Relaxed structures: Ni

The outermost plane of Ni on both faces of a (111) film of Ni was replaced by Fe, Ag or Au. The film has 5 atoms in its cell. They relaxed, at the in-plane lattice that an earlier step gave it.

A (111) film of Ni, about 10 Å thick, spin-polarized, relaxed in PBE (GPAW):
5
Lattice="2.4879 0 0 -1.244 2.1546 0 0 0 21.1219" pbc="T T F"
Ni 1.244 0.718 6.526
Ni 0 1.436 8.532
Ni 0 0 10.561
Ni 1.244 0.718 12.59
Ni 0 1.436 14.596

A (111) film of Ni, about 10 Å thick, with Fe for the outermost Ni, spin-polarized, relaxed in PBE (GPAW):
5
Lattice="2.4879 0 0 -1.244 2.1546 0 0 0 21.0642" pbc="T T F"
Fe 1.244 0.718 6.43
Ni 0 1.436 8.469
Ni 0 0 10.532
Ni 1.244 0.718 12.595
Fe 0 1.436 14.634

A (111) film of Ni, about 10 Å thick, with Ag for the outermost Ni, spin-polarized, relaxed in PBE (GPAW):
5
Lattice="2.4879 0 0 -1.244 2.1546 0 0 0 21.0642" pbc="T T F"
Ag 1.244 0.718 6.105
Ni 0 1.436 8.519
Ni 0 0 10.532
Ni 1.244 0.718 12.545
Ag 0 1.436 14.959

A (111) film of Ni, about 10 Å thick, with Au for the outermost Ni, spin-polarized, relaxed in PBE (GPAW) (doubtful):
5
Lattice="2.4879 0 0 -1.244 2.1546 0 0 0 21.0642" pbc="T T F"
Au 1.244 0.718 6
Ni 0 1.436 8.527
Ni 0 0 10.532
Ni 1.244 0.718 12.537
Au 0 1.436 15.065
